Relaxed structures: InAu2Sb

In InAu2Sb, every Au atom was replaced by Cu or Ag. Each began in the structure of InAu2Sb, and the atoms and the lattice relaxed within its symmetry.

InAu2Sb (Pmmm), relaxed in r2SCAN (GPAW):
{"group": "Pmmm", "cell": {"a": 4.0, "b": 4.014, "c": 5.736}, "sites": [["Au", "1a", 0, 0, 0], ["Au", "1h", 0.5, 0.5, 0.5], ["In", "1c", 0, 0, 0.5], ["Sb", "1f", 0.5, 0.5, 0]]}

InAu2Sb (Pmmm), relaxed in OFR2 (VASP):
{"group": "Pmmm", "cell": {"a": 3.972, "b": 3.979, "c": 5.687}, "sites": [["Au", "1a", 0, 0, 0], ["Au", "1h", 0.5, 0.5, 0.5], ["In", "1c", 0, 0, 0.5], ["Sb", "1f", 0.5, 0.5, 0]]}

InAu2Sb (Pmmm), relaxed in LDA (SIESTA):
{"group": "Pmmm", "cell": {"a": 3.862, "b": 4.032, "c": 5.642}, "sites": [["Au", "1a", 0, 0, 0], ["Au", "1h", 0.5, 0.5, 0.5], ["In", "1c", 0, 0, 0.5], ["Sb", "1f", 0.5, 0.5, 0]]}

InCu2Sb (Pmmm), unstable to distortion according to a learned potential, relaxed in r2SCAN (GPAW):
{"group": "Pmmm", "cell": {"a": 3.431, "b": 4.116, "c": 5.508}, "sites": [["Cu", "1a", 0, 0, 0], ["Cu", "1h", 0.5, 0.5, 0.5], ["In", "1c", 0, 0, 0.5], ["Sb", "1f", 0.5, 0.5, 0]]}

InCu2Sb (Pmmm), unstable to distortion according to a learned potential, relaxed in OFR2 (VASP):
{"group": "Pmmm", "cell": {"a": 3.496, "b": 4.024, "c": 5.435}, "sites": [["Cu", "1a", 0, 0, 0], ["Cu", "1h", 0.5, 0.5, 0.5], ["In", "1c", 0, 0, 0.5], ["Sb", "1f", 0.5, 0.5, 0]]}

InCu2Sb (Pmmm), unstable to distortion according to a learned potential, relaxed in LDA (SIESTA):
{"group": "Pmmm", "cell": {"a": 3.358, "b": 4.092, "c": 5.385}, "sites": [["Cu", "1a", 0, 0, 0], ["Cu", "1h", 0.5, 0.5, 0.5], ["In", "1c", 0, 0, 0.5], ["Sb", "1f", 0.5, 0.5, 0]]}

InAg2Sb (Pmmm), unstable to distortion according to a learned potential, relaxed in r2SCAN (GPAW) (doubtful: it relaxed to a cell whose proportions differ from the given one's by over 8%):
{"group": "Pmmm", "cell": {"a": 3.378, "b": 4.646, "c": 5.926}, "sites": [["Ag", "1a", 0, 0, 0], ["Ag", "1h", 0.5, 0.5, 0.5], ["In", "1c", 0, 0, 0.5], ["Sb", "1f", 0.5, 0.5, 0]]}

InAg2Sb (Pmmm), unstable to distortion according to a learned potential, relaxed in OFR2 (VASP) (doubtful: it relaxed to a cell whose proportions differ from the given one's by over 8%):
{"group": "Pmmm", "cell": {"a": 3.358, "b": 4.602, "c": 5.849}, "sites": [["Ag", "1a", 0, 0, 0], ["Ag", "1h", 0.5, 0.5, 0.5], ["In", "1c", 0, 0, 0.5], ["Sb", "1f", 0.5, 0.5, 0]]}

InAg2Sb (Pmmm), unstable to distortion according to a learned potential, relaxed in LDA (SIESTA) (doubtful: it relaxed to a cell whose proportions differ from the given one's by over 8%):
{"group": "Pmmm", "cell": {"a": 3.014, "b": 4.98, "c": 5.716}, "sites": [["Ag", "1a", 0, 0, 0], ["Ag", "1h", 0.5, 0.5, 0.5], ["In", "1c", 0, 0, 0.5], ["Sb", "1f", 0.5, 0.5, 0]]}
